Relaxed structures: GaAl3N4

In GaAl3N4, every Al atom was replaced by Sc or In. Each began in the structure of GaAl3N4, and the atoms and the lattice relaxed within its symmetry.

GaAl3N4 (P-43m), relaxed in SCAN (GPAW):
{"group": "P-43m", "cell": {"a": 4.412}, "sites": [["Al", "3c", 0, 0.5, 0.5], ["Ga", "1a", 0, 0, 0], ["N", "4e", 0.2572, 0.2572, 0.7428]]}

GaAl3N4 (P-43m), relaxed in revTPSS (VASP):
{"group": "P-43m", "cell": {"a": 4.416}, "sites": [["Al", "3c", 0, 0.5, 0.5], ["Ga", "1a", 0, 0, 0], ["N", "4e", 0.2561, 0.2561, 0.7439]]}

GaAl3N4 (P-43m), relaxed in PBE+D3(BJ) (CP2K):
{"group": "P-43m", "cell": {"a": 4.406}, "sites": [["Al", "3c", 0, 0.5, 0.5], ["Ga", "1a", 0, 0, 0], ["N", "4e", 0.2566, 0.2566, 0.7434]]}

GaSc3N4 (P-43m), relaxed in PBEsol (VASP):
{"group": "P-43m", "cell": {"a": 4.765}, "sites": [["Ga", "1a", 0, 0, 0], ["N", "4e", 0.2421, 0.2421, 0.7579], ["Sc", "3c", 0, 0.5, 0.5]]}

GaSc3N4 (P-43m), relaxed in revTPSS (VASP):
{"group": "P-43m", "cell": {"a": 4.808}, "sites": [["Ga", "1a", 0, 0, 0], ["N", "4e", 0.2415, 0.2415, 0.7585], ["Sc", "3c", 0, 0.5, 0.5]]}

GaIn3N4 (P-43m), relaxed in revTPSS (VASP):
{"group": "P-43m", "cell": {"a": 4.899}, "sites": [["Ga", "1a", 0, 0, 0], ["In", "3c", 0, 0.5, 0.5], ["N", "4e", 0.2335, 0.2335, 0.7665]]}

GaIn3N4 (P-43m), relaxed in PBE+D3(BJ) (CP2K):
{"group": "P-43m", "cell": {"a": 4.909}, "sites": [["Ga", "1a", 0, 0, 0], ["In", "3c", 0, 0.5, 0.5], ["N", "4e", 0.2344, 0.2344, 0.7656]]}
